Computed properties of Ag3Pd3GaSb (R3m)

Ag3Pd3GaSb was built from Ag3Cu3GaSb (R3m; itself made from Cu3Sn by substitution) by replacing Cu by Pd.

Method
PBE: plane-wave DFT (VASP), gave the structure
PET-OMat-S: machine-learned potential, relaxed for itself

Computing times, on virtual CPUs of a shared server
Method | k-points | One run
PBE (VASP) | 10×10×10 | 4.2 min on 2 CPUs
PET-OMat-S | n/a | under 1 s on 1 CPU
One run is the wall time to compute the 8-atom cell from scratch, at fixed geometry with those k-points, plus any analysis of its bands, orbitals and charges, which differs between methods.

A machine-learned potential finds that this structure, once disturbed, distorts and gains at least 107 meV per atom. The density of states is a broadened average over interpolated bands, and can be 20% or more from the value at the Fermi level itself.

Structure
The crystal is trigonal (R3m). Its primitive cell in extended XYZ format, in Å:
8
Lattice="-2.3029 3.9888 0 2.3029 3.9888 0 -2.3029 -1.3296 -7.5428" pbc="T T T"
Pd 0 2.659 -1.83
Pd -2.303 3.989 -5.724
Pd 0 2.659 -4.563
Ga -2.303 1.33 -3.872
Ag -2.303 3.989 -2.927
Ag 0 5.318 -1.134
Ag -2.303 1.33 -6.506
Sb 0 2.659 -7.386

Properties
Property | PBE | PET-OMat-S
Formation energy (eV/atom) | −0.130 | −0.141
Volume per atom (Å³) | 17.32 | 17.34
Density of states at E_F (states/eV per atom) | 0.35 | n/a

It has no band gap in PBE.

Stability
At 0 K, PET-OMat-S finds almost no stiffness against one strain.